Relaxed structures: In2GaP2As

Films of In2GaP2As were cut with (010) or (100) faces. Each has the bulk's composition, and bare surfaces. Indices refer to the conventional cell of the ordered crystal (Imm2). On the tetragonal axes of the simpler crystal in which P and As aren't told apart, (010) is of the type {100} and (100) is of the type {100}. The in-plane lattice was held at the bulk's, and all atoms relaxed.

The (010) surface of In2GaP2As (Imm2), 8.2 Å film, relaxed in PBEsol (VASP):
24
Lattice="4.0885 0 0 0 17.4566 0 0 0 19.1494" pbc="T T F"
P 0 1.504 6.194
As 0 7.038 6.27
P 0 13.216 6.257
Ga 2.044 14.242 6.946
In 2.044 2.736 6.957
In 2.044 8.406 7.041
In 0 0.166 8.359
In 0 11.841 8.41
Ga 0 5.899 8.454
P 2.044 4.612 8.624
P 2.044 10.343 8.623
As 2.044 16.009 8.61
P 0 1.614 10.526
As 0 7.281 10.54
P 0 13.34 10.525
In 2.044 3.113 10.739
Ga 2.044 14.628 10.695
In 2.044 8.894 10.79
In 0 17.134 12.108
Ga 0 5.513 12.204
In 0 11.464 12.193
P 2.044 4.487 12.893
As 2.044 15.767 12.88
P 2.044 10.232 12.956

The (100) surface of In2GaP2As (Imm2), 8.2 Å film, relaxed in PBEsol (VASP):
24
Lattice="17.4566 0 0 0 4.1043 0 0 0 19.1225" pbc="T T F"
P 10.381 0 6.246
As 15.72 0 6.209
P 4.494 0 6.285
In 9.095 2.052 6.898
In 3.226 2.052 6.951
Ga 14.684 2.052 7.09
Ga 5.659 0 8.334
In 17.238 0 8.38
In 11.568 0 8.501
P 1.285 2.052 8.534
As 7.05 2.052 8.496
P 13.068 2.052 8.773
P 4.34 0 10.35
P 10.013 0 10.588
As 15.778 0 10.626
In 2.84 2.052 10.622
In 8.509 2.052 10.742
Ga 14.387 2.052 10.788
Ga 5.956 0 12.033
In 0.367 0 12.225
In 11.954 0 12.172
P 13.223 2.052 12.838
P 1.653 2.052 12.876
As 6.992 2.052 12.914
